Relaxed structures: Y2TeSe

One point defect at a time was put into Y2TeSe: Se vacancy; Te vacancy. The perfect cell has 28 atoms. Its lattice was held, and the atoms relaxed.

A neutral Se vacancy in Y2TeSe (R-3m), 28-atom cell, relaxed in PBEsol (VASP):
{"group": "R-3", "cell": {"a": 10.96, "c": 20.668}, "sites": [["Se", "18f", 0.0479, 0.8102, 0.6662], ["Te", "3b", 0, 0, 0.5], ["Te", "18f", 0.0449, 0.8061, 0.1689], ["Y", "6c", 0, 0, 0.2612], ["Y", "18f", 0.0453, 0.8152, 0.9285], ["Y", "18f", 0.0459, 0.8059, 0.4053]]}

A neutral Te vacancy in Y2TeSe (R-3m), 28-atom cell, relaxed in PBEsol (VASP):
{"group": "R-3", "cell": {"a": 10.96, "c": 20.668}, "sites": [["Se", "3b", 0, 0, 0.5], ["Se", "18f", 0.0417, 0.8015, 0.167], ["Te", "18f", 0.0515, 0.811, 0.6679], ["Y", "6c", 0, 0, 0.2371], ["Y", "18f", 0.0412, 0.8121, 0.9071], ["Y", "18f", 0.0517, 0.8137, 0.4277]]}
